Relaxed structures: SrAl2ZrO6

In SrAl2ZrO6, every Zr atom was replaced by Ti, Sn, Hf or Pb. Each began in the structure of SrAl2ZrO6, and the atoms and the lattice relaxed within its symmetry.

SrAl2ZrO6 (R32), unstable to distortion according to a learned potential, relaxed in LDA (VASP):
{"group": "R32", "cell": {"a": 5.221, "c": 12.607}, "sites": [["Al", "6c", 0, 0, 0.2524], ["O", "9d", 0, 0.4494, 0], ["O", "9e", 0, 0.6054, 0.5], ["Sr", "3a", 0, 0, 0], ["Zr", "3b", 0, 0, 0.5]]}

SrAl2TiO6 (R32), unstable to distortion according to a learned potential, relaxed in LDA (VASP):
{"group": "R32", "cell": {"a": 5.15, "c": 12.743}, "sites": [["Al", "6c", 0, 0, 0.2546], ["O", "9d", 0, 0.4478, 0], ["O", "9e", 0, 0.631, 0.5], ["Sr", "3a", 0, 0, 0], ["Ti", "3b", 0, 0, 0.5]]}

SrAl2SnO6 (R32), unstable to distortion according to a learned potential, relaxed in LDA (VASP):
{"group": "R32", "cell": {"a": 5.221, "c": 12.839}, "sites": [["Al", "6c", 0, 0, 0.2553], ["O", "9d", 0, 0.449, 0], ["O", "9e", 0, 0.6092, 0.5], ["Sn", "3b", 0, 0, 0.5], ["Sr", "3a", 0, 0, 0]]}

SrAl2PbO6 (R32), unstable to distortion according to a learned potential, relaxed in r2SCAN (VASP):
{"group": "R32", "cell": {"a": 5.313, "c": 13.093}, "sites": [["Al", "6c", 0, 0, 0.2562], ["O", "9d", 0, 0.4541, 0], ["O", "9e", 0, 0.5917, 0.5], ["Pb", "3b", 0, 0, 0.5], ["Sr", "3a", 0, 0, 0]]}

SrAl2PbO6 (R32), unstable to distortion according to a learned potential, relaxed in PBEsol (GPAW):
{"group": "R32", "cell": {"a": 5.323, "c": 13.075}, "sites": [["Al", "6c", 0, 0, 0.2556], ["O", "9d", 0, 0.4512, 0], ["O", "9e", 0, 0.5936, 0.5], ["Pb", "3b", 0, 0, 0.5], ["Sr", "3a", 0, 0, 0]]}

SrAl2PbO6 (R32), unstable to distortion according to a learned potential, relaxed in LDA (VASP):
{"group": "R32", "cell": {"a": 5.274, "c": 12.867}, "sites": [["Al", "6c", 0, 0, 0.2545], ["O", "9d", 0, 0.4542, 0], ["O", "9e", 0, 0.5865, 0.5], ["Pb", "3b", 0, 0, 0.5], ["Sr", "3a", 0, 0, 0]]}

SrAl2TiO6 (R32), held on the lattice of SrAl2ZrO6, relaxed in r2SCAN (VASP):
{"group": "R32", "cell": {"a": 5.262, "c": 12.784}, "sites": [["Al", "6c", 0, 0, 0.2562], ["O", "9d", 0, 0.445, 0], ["O", "9e", 0, 0.6341, 0.5], ["Sr", "3a", 0, 0, 0], ["Ti", "3b", 0, 0, 0.5]]}

SrAl2TiO6 (R32), held on the lattice of SrAl2ZrO6, relaxed in LDA (VASP):
{"group": "R32", "cell": {"a": 5.221, "c": 12.606}, "sites": [["Al", "6c", 0, 0, 0.255], ["O", "9d", 0, 0.4439, 0], ["O", "9e", 0, 0.6335, 0.5], ["Sr", "3a", 0, 0, 0], ["Ti", "3b", 0, 0, 0.5]]}
